Relaxed structures: TaW2Mo2N5

One point defect at a time was put into TaW2Mo2N5: Mo vacancy; Ta vacancy. The perfect cell has 40 atoms. Its lattice was held, and the atoms relaxed.

A neutral Mo vacancy in TaW2Mo2N5 (P-6m2), 40-atom cell, relaxed in PBE:
{"group": "P3m1", "cell": {"a": 5.781, "c": 14.384}, "sites": [["Mo", "1a", 0, 0, 0.6983], ["Mo", "3d", 0.5, 0, 0.2997], ["Mo", "3d", 0.5007, 0.0015, 0.6993], ["N", "1b", "1/3", "2/3", 0.007], ["N", "1b", "1/3", "2/3", 0.2039], ["N", "1b", "1/3", "2/3", 0.3941], ["N", "1b", "1/3", "2/3", 0.6013], ["N", "1b", "1/3", "2/3", 0.8057], ["N", "3d", 0.3315, 0.1658, 0.0022], ["N", "3d", 0.3318, 0.1659, 0.5987], ["N", "3d", 0.3341, 0.167, 0.8018], ["N", "3d", 0.3362, 0.1681, 0.1954], ["N", "3d", 0.3415, 0.1707, 0.3995], ["Ta", "1a", 0, 0, 0.4908], ["Ta", "3d", 0.5022, 0.0043, 0.4984], ["W", "1a", 0, 0, 0.1081], ["W", "1a", 0, 0, 0.9016], ["W", "3d", 0.5014, 0.0027, 0.9], ["W", "3d", 0.5024, 0.0047, 0.1016]]}

A neutral Ta vacancy in TaW2Mo2N5 (P-6m2), 40-atom cell, relaxed in PBE:
{"group": "P-6m2", "cell": {"a": 5.781, "c": 14.384}, "sites": [["Mo", "2g", 0, 0, 0.3076], ["Mo", "6n", 0.5045, 0.0089, 0.3001], ["N", "1c", "1/3", "2/3", 0], ["N", "2h", "1/3", "2/3", 0.1986], ["N", "2h", "1/3", "2/3", 0.4031], ["N", "3j", 0.334, 0.167, 0], ["N", "6n", 0.3312, 0.1656, 0.1982], ["N", "6n", 0.338, 0.169, 0.3956], ["Ta", "3k", 0.5025, 0.005, 0.5], ["W", "2g", 0, 0, 0.1019], ["W", "6n", 0.5017, 0.0033, 0.1009]]}
